Relaxed structures: MoGeSi

In MoGeSi, one Si atom in 9 was replaced by Ga, Sn or Bi. All runs used one cell of 27 atoms, in which the atoms and the lattice relaxed.

Sn substituting for Si in MoGeSi (I4mm), 1 in 9, relaxed in PBEsol (GPAW):
{"group": "I4mm", "cell": {"a": 9.811, "c": 8.082}, "sites": [["Ge", "2a", 0, 0, 0.3338], ["Ge", "8c", 0.1712, 0.1712, 0.8283], ["Ge", "8d", 0, 0.3342, 0.3324], ["Mo", "2a", 0, 0, 0.6552], ["Mo", "8c", 0.17, 0.17, 0.1674], ["Mo", "8d", 0, 0.3338, 0.6636], ["Si", "8c", 0.1661, 0.1661, 0.505], ["Si", "8d", 0, 0.3335, 0.0068], ["Sn", "2a", 0, 0, 0.9966]]}

Bi substituting for Si in MoGeSi (I4mm), 1 in 9, relaxed in PBEsol (GPAW):
{"group": "I4mm", "cell": {"a": 9.846, "c": 8.134}, "sites": [["Bi", "2a", 0, 0, 0.9949], ["Ge", "2a", 0, 0, 0.3383], ["Ge", "8c", 0.1743, 0.1743, 0.8269], ["Ge", "8d", 0, 0.3343, 0.3326], ["Mo", "2a", 0, 0, 0.6528], ["Mo", "8c", 0.1702, 0.1702, 0.1669], ["Mo", "8d", 0, 0.3338, 0.6641], ["Si", "8c", 0.1659, 0.1659, 0.5057], ["Si", "8d", 0, 0.335, 0.0072]]}
